Relaxed structures from a DFT study of interstitial F in Al2O3 (R-3c)

They can include metastable forms and reference structures, such as a clean host or a free molecule. Learned potentials proposed many of the starting structures, and made any amorphous part.

A periodic cell (Al32FO48, charge -1), relaxed in DD-RSH-CAM:
81
Lattice="-4.7595 -8.2436 0 -9.5189 0 0 -4.7595 -2.7479 -8.6638" pbc="T T T"
Al -14.278 -8.245 -8.476
Al -9.522 -8.241 -8.413
Al -11.893 -4.121 -8.413
Al -7.139 -4.129 -8.413
O -13.366 -9.627 -7.597
O -8.605 -9.615 -7.572
O -11.188 -8.386 -7.613
O -15.93 -8.344 -7.597
O -13.538 -6.762 -7.597
O -8.792 -6.756 -7.566
O -10.974 -5.497 -7.566
O -6.18 -5.499 -7.613
O -13.541 -4.228 -7.571
O -8.789 -4.238 -7.564
O -11.187 -2.603 -7.613
O -6.409 -2.645 -7.571
Al -11.893 -6.895 -6.754
Al -7.121 -6.857 -6.756
Al -9.542 -2.743 -6.755
Al -4.758 -2.75 -6.729
Al -16.658 -9.609 -6.263
Al -11.909 -9.625 -6.264
Al -14.269 -5.502 -6.263
Al -9.519 -5.497 -6.123
O -10.515 -7.026 -5.507
O -7.692 -5.599 -5.511
O -10.349 -3.869 -5.512
O -10.258 -9.755 -5.414
O -15.01 -9.695 -5.42
O -12.658 -8.157 -5.42
O -7.869 -8.126 -5.413
O -15.165 -6.887 -5.42
O -12.619 -5.616 -5.413
O -5.465 -4.01 -5.414
O -8.07 -2.755 -5.412
O -12.835 -2.73 -5.414
Al -9.522 -8.276 -4.563
Al -14.278 -8.246 -4.575
Al -11.923 -4.106 -4.564
Al -7.112 -4.112 -4.563
F -9.513 -5.492 -4.331
Al -11.925 -6.883 -4.099
Al -7.115 -6.89 -4.101
Al -9.515 -2.719 -4.098
Al -4.758 -2.749 -4.089
O -6.419 -5.379 -3.251
O -6.202 -8.265 -3.249
O -10.968 -8.241 -3.25
O -8.692 -7.126 -3.154
O -13.573 -6.984 -3.249
O -11.343 -5.398 -3.155
O -3.871 -4.108 -3.244
O -8.52 -3.962 -3.15
O -11.168 -2.869 -3.249
O -6.377 -2.837 -3.243
O -4.027 -1.3 -3.242
O -8.78 -1.238 -3.249
Al -9.518 -5.497 -2.538
Al -4.769 -5.493 -2.401
Al -7.129 -1.37 -2.4
Al -2.379 -1.386 -2.4
Al -9.496 -8.252 -1.908
Al -14.279 -8.245 -1.933
Al -11.916 -4.139 -1.908
Al -7.144 -4.098 -1.908
O -7.851 -8.391 -1.05
O -12.627 -8.349 -1.092
O -10.248 -6.757 -1.098
O -5.497 -6.765 -1.092
O -12.857 -5.496 -1.051
O -8.064 -5.499 -1.099
O -10.245 -4.239 -1.098
O -5.499 -4.233 -1.067
O -3.107 -2.651 -1.066
O -10.432 -1.38 -1.091
O -5.671 -1.367 -1.065
O -7.848 -2.607 -1.049
Al -11.898 -6.866 -0.25
Al -7.145 -6.874 -0.249
Al -9.515 -2.754 -0.249
Al -4.76 -2.75 -0.186

A periodic cell (Al32FO48, charge +2, atomic moments summing to 0.9 μB), relaxed in r2SCAN:
81
Lattice="-4.7595 -8.2436 0 -9.5189 0 0 -4.7595 -2.7479 -8.6638" pbc="T T T"
Al -14.242 -8.235 -8.436
Al -9.485 -8.202 -8.441
Al -11.885 -4.107 -8.404
Al -7.135 -4.136 -8.441
O -13.339 -9.618 -7.59
O -8.502 -9.566 -7.609
O -15.88 -8.314 -7.604
O -11.154 -8.331 -7.626
O -13.5 -6.748 -7.604
O -8.775 -6.74 -7.585
O -10.955 -5.472 -7.578
O -6.196 -5.518 -7.632
O -8.761 -4.233 -7.581
O -11.124 -2.612 -7.604
O -6.432 -2.641 -7.604
O -13.55 -4.18 -7.536
Al -4.768 -2.604 -6.999
Al -11.851 -6.858 -6.744
Al -7.13 -6.844 -6.747
Al -9.491 -2.762 -6.745
Al -11.963 -9.588 -6.289
Al -16.503 -9.503 -6.326
Al -14.221 -5.598 -6.34
Al -9.501 -5.49 -6.258
O -10.234 -9.503 -5.666
O -14.926 -9.704 -5.426
O -12.617 -8.099 -5.43
O -7.829 -8.137 -5.425
O -15.183 -6.881 -5.433
O -10.432 -6.847 -5.417
O -12.617 -5.563 -5.418
O -7.882 -5.636 -5.396
O -5.746 -4.359 -5.416
O -10.199 -4.007 -5.407
F -12.41 -2.652 -5.411
O -8.022 -2.742 -5.4
O -4.953 -3.234 -5.271
Al -14.249 -8.222 -4.569
Al -9.477 -8.194 -4.583
Al -11.797 -4.178 -4.525
Al -7.301 -4.166 -4.477
Al -11.88 -6.89 -4.093
Al -7.107 -6.881 -4.087
Al -9.519 -2.707 -4.086
Al -4.771 -2.764 -3.509
O -10.946 -8.269 -3.267
O -6.189 -8.242 -3.25
O -13.528 -6.982 -3.25
O -8.768 -6.99 -3.252
O -3.98 -1.241 -3.28
O -11.148 -5.406 -3.248
O -6.431 -5.393 -3.196
O -3.787 -4.169 -3.221
O -8.629 -4.108 -3.215
O -11.153 -2.868 -3.236
O -6.476 -2.867 -3.206
O -8.776 -1.249 -3.242
Al -9.509 -5.511 -2.405
Al -4.755 -5.543 -2.392
Al -2.323 -1.36 -2.397
Al -7.159 -1.341 -2.376
Al -14.258 -8.242 -1.933
Al -9.501 -8.221 -1.917
Al -11.861 -4.134 -1.889
Al -7.147 -4.124 -1.859
O -7.85 -8.359 -1.1
O -12.611 -8.348 -1.073
O -10.225 -6.752 -1.098
O -5.455 -6.764 -1.067
O -12.803 -5.493 -1.083
O -8.053 -5.5 -1.075
O -10.219 -4.239 -1.088
O -5.458 -4.207 -1.101
O -7.86 -2.617 -1.054
O -3.114 -2.635 -1.114
O -10.423 -1.365 -1.084
O -5.652 -1.382 -1.115
Al -11.857 -6.857 -0.28
Al -7.128 -6.872 -0.27
Al -9.517 -2.745 -0.274
Al -4.745 -2.727 -0.212

A periodic cell (Al32FO48, atomic moments summing to 0.9 μB), relaxed in r2SCAN:
81
Lattice="-4.7595 -8.2436 0 -9.5189 0 0 -4.7595 -2.7479 -8.6638" pbc="T T T"
Al -14.273 -8.228 -8.394
Al -9.512 -8.233 -8.407
Al -11.886 -4.115 -8.403
Al -7.116 -4.118 -8.42
O -13.347 -9.601 -7.594
O -8.597 -9.607 -7.567
O -15.926 -8.335 -7.579
O -11.169 -8.339 -7.583
O -13.532 -6.748 -7.584
O -8.785 -6.747 -7.563
O -10.962 -5.488 -7.563
O -6.186 -5.495 -7.603
O -13.538 -4.22 -7.575
O -8.771 -4.224 -7.584
O -11.181 -2.605 -7.59
O -6.393 -2.625 -7.583
Al -9.52 -2.734 -6.779
Al -11.88 -6.852 -6.724
Al -7.126 -6.848 -6.738
Al -4.749 -2.737 -6.735
Al -11.884 -9.595 -6.267
Al -14.263 -5.48 -6.265
Al -16.658 -9.594 -6.25
Al -9.498 -5.461 -6.215
O -7.778 -5.579 -5.475
O -10.306 -3.917 -5.507
O -8.056 -2.72 -5.459
O -14.998 -9.676 -5.429
O -10.238 -9.713 -5.416
O -12.622 -8.116 -5.416
O -7.867 -8.113 -5.405
O -10.429 -6.854 -5.389
O -15.185 -6.846 -5.415
O -12.621 -5.599 -5.414
O -5.465 -3.99 -5.42
O -12.81 -2.73 -5.411
Al -14.28 -8.197 -4.574
Al -11.902 -4.12 -4.566
Al -7.087 -4.064 -4.593
Al -9.512 -8.246 -4.545
Al -9.537 -2.646 -4.155
Al -11.923 -6.887 -4.079
Al -7.148 -6.863 -4.078
Al -4.718 -2.735 -4.096
F -9.294 -5.09 -3.886
O -13.58 -6.965 -3.251
O -11.142 -2.879 -3.261
O -8.781 -1.197 -3.267
O -10.973 -8.25 -3.235
O -6.218 -8.242 -3.248
O -8.751 -7.129 -3.159
O -6.441 -5.346 -3.243
O -3.852 -4.111 -3.242
O -8.351 -3.652 -3.179
O -6.314 -2.799 -3.221
O -4.005 -1.302 -3.232
O -11.348 -5.459 -3.134
Al -4.764 -5.487 -2.403
Al -7.137 -1.362 -2.397
Al -2.355 -1.39 -2.405
Al -9.644 -5.677 -2.317
Al -9.486 -8.321 -1.901
Al -14.277 -8.23 -1.931
Al -11.917 -4.134 -1.915
Al -7.095 -4.108 -1.867
O -7.843 -8.381 -1.054
O -12.628 -8.346 -1.083
O -5.498 -6.75 -1.087
O -8.08 -5.497 -1.117
O -10.235 -4.263 -1.105
O -5.474 -4.23 -1.058
O -3.094 -2.646 -1.073
O -10.42 -1.379 -1.097
O -5.672 -1.38 -1.052
O -10.251 -6.821 -1.035
O -12.842 -5.49 -1.046
O -7.835 -2.618 -1.04
Al -9.506 -2.749 -0.252
Al -11.918 -6.87 -0.224
Al -7.137 -6.869 -0.247
Al -4.741 -2.745 -0.205
